KTlRuF6 (F-43m)

The starting structure is a calculated one, made by putting other elements into a structure from the Materials Project or the Crystallography Open Database and relaxing it with the learned potential PET-OMat.

How was it computed?
VASP relaxed the cell in r2SCAN, with PBE PAW potentials (F, K_sv, Ru_pv, Tl_d), a 520 eV cutoff, Gaussian smearing of 0.1 eV. A copy was also relaxed with PBEsol (VASP) and the machine-learned potential SevenNet-l3i5.

Computing times, on virtual CPUs of a shared Intel Xeon server
Method | k-points | One run
r2SCAN (VASP) | 7×7×7 | not given
r2SCAN (GPAW) | 7×7×7 | 2.5 min on 6 CPUs
PBEsol (VASP) | 7×7×7 | not given
SevenNet-l3i5 | n/a | under 1 s on 1 CPU
One run is the wall time to compute the 9-atom cell from scratch, at fixed geometry with those k-points, plus any analysis of its bands, orbitals and charges, which differs between methods.

A machine-learned potential finds that this structure, once disturbed, distorts and gains at least 6 meV per atom. r2SCAN often misses the gap of magnetic compounds like this one. The density of states is a broadened average over interpolated bands, and can be 20% or more from the value at the Fermi level itself. Bulk KTlRuF6 was computed with parallel spins. At its relaxed geometry under PBEsol, one antiparallel start ends within 15 meV per magnetic atom, so the true order is left open. A review of the runs doubts the density of states, as the average over energy may be far from the value at the Fermi level itself, and can even change the other way.

Where are the atoms?
The crystal is cubic, F-43m (No. 216), with a = 8.400 Å. Its sites are F 24g (0.020, 1/4, 1/4); K 4a (0, 0, 0); Ru 4c (1/4, 1/4, 1/4); Tl 4b (0, 0, 1/2).

What does the calculation predict?
Method | Formation energy (eV/atom) | Spin moment per atom (μB) | Volume per atom (Å³) | Density of states at E_F (states/eV per atom)
r2SCAN | −2.290 | 0.22 | 16.46 | 0.88
PBEsol | −2.052 | 0.22 | 16.47 | 0.87
SevenNet-l3i5 | −2.109 | n/a | 18.01 | n/a

It has no band gap in r2SCAN, and the states at the Fermi level are mainly Ru d. The hybrid HSE06 in the program VASP has no result, as it failed a test of convergence. PBEsol+DMFT in the program w2dynamics has no result, as its self-consistent loop didn't settle.

What is known of its stability?
At 0 K, SevenNet-l3i5 finds it unstable, with imaginary vibration at the zone centre (down to 76i cm⁻¹).